K2WCl4I2 (I4/mmm)

This crystal was modelled from Cs2TeCl4I2 (I4/mmm) by replacing Cs by K, then replacing Te by W.

Structure relaxed by r2SCAN in the program VASP. Relaxed separately: PBEsol (VASP), the machine-learned potential PET-OMat-S and LAK (VASP).

Computing times, on virtual CPUs of a shared Intel Xeon server
Method | k-points | One run
r2SCAN (VASP) | 6×6×6 | not given
r2SCAN (GPAW) | 6×6×6 | 3.4 min on 8 CPUs
PBEsol (VASP) | 6×6×6 | not given
LAK (VASP) | 6×6×6 | not given
PET-OMat-S | n/a | under 1 s on 1 CPU
One run is the wall time to compute the 9-atom cell from scratch, at fixed geometry with those k-points, plus any analysis of its bands, orbitals and charges, which differs between methods.

A machine-learned potential finds that this structure, once disturbed, distorts and gains at least 18 meV per atom. The formation energy's elemental references include the I2 molecule. The density of states is a broadened average over interpolated bands, and can be 20% or more from the value at the Fermi level itself.

The crystal is tetragonal (I4/mmm). Its primitive cell in fractional coordinates:
a, b, c = 7.442, 7.442, 7.442 Å; α, β, γ = 121.9°, 121.9°, 86.74°
Cl 0.2314 0.2314 0.4628
Cl 0.7686 0.7686 0.5372
Cl 0.2314 0.7686 0
Cl 0.7686 0.2314 0
W 0 0 0
I 0.2544 0.2544 0
I 0.7456 0.7456 0
K 0.75 0.25 0.5
K 0.25 0.75 0.5

At 0 K, PBEsol finds a vibration that is very soft or unstable.

Method | Formation energy (eV/atom) | Volume per atom (Å³) | Density of states at E_F (states/eV per atom) | Highest phonon at Γ (cm⁻¹)
r2SCAN | −1.300 | 31.40 | 1.07 | n/a
PBEsol | −1.165 | 29.98 | 1.08 | n/a
PET-OMat-S | −1.284 | 33.96 | n/a | 320
LAK | −1.343 | 31.38 | 0.98 | n/a

It has no band gap in r2SCAN, and the states at the Fermi level are mainly W d. Local-orbital LDA in the program SIESTA disagrees on the volume per atom, giving 26.89 Å³. LDA in the program GPAW disagrees on the volume per atom, giving 27.38 Å³. The hybrid HSE06 in the program VASP has no result, as it failed a test of convergence.